Relaxed structures: HgGeSe

In HgGeSe, every Se atom was replaced by S or Te. Each began in the structure of HgGeSe, and the atoms and the lattice relaxed within its symmetry.

HgGeSe (Pmn21), relaxed in PBEsol (VASP):
{"group": "Pmn2_1", "cell": {"a": 3.8, "b": 7.078, "c": 5.553}, "sites": [["Ge", "2a", 0, 0.6262, 0.5097], ["Hg", "2a", 0, 0.048, 0.9996], ["Se", "2a", 0, 0.6215, 0.0391]]}

HgGeSe (Pmn21), relaxed in r2SCAN (GPAW) (doubtful: it relaxed to a cell whose proportions differ from the given one's by over 8%):
{"group": "Pmn2_1", "cell": {"a": 3.689, "b": 7.706, "c": 5.8}, "sites": [["Ge", "2a", 0, 0.6201, 0.5273], ["Hg", "2a", 0, 0.0405, 0.9386], ["Se", "2a", 0, 0.606, 0.0825]]}

HgGeS (Pmn21), relaxed in r2SCAN (GPAW):
{"group": "Pmn2_1", "cell": {"a": 3.499, "b": 7.744, "c": 5.627}, "sites": [["Ge", "2a", 0, 0.6232, 0.5433], ["Hg", "2a", 0, 0.0291, 0.8951], ["S", "2a", 0, 0.5873, 0.11]]}

HgGeTe (Pmn21), unstable to distortion according to a learned potential, relaxed in r2SCAN (GPAW):
{"group": "Pmn2_1", "cell": {"a": 4.112, "b": 7.516, "c": 6.048}, "sites": [["Ge", "2a", 0, 0.6158, 0.5015], ["Hg", "2a", 0, 0.0814, 0.0043], ["Te", "2a", 0, 0.6313, 0.0426]]}

HgGeTe (Pmn21), held on the lattice of HgGeSe, relaxed in PBEsol (VASP):
{"group": "Pmn2_1", "cell": {"a": 3.754, "b": 7.119, "c": 5.576}, "sites": [["Ge", "2a", 0, 0.6465, 0.516], ["Hg", "2a", 0, 0.0573, 0.0163], ["Te", "2a", 0, 0.6423, 0.0161]]}
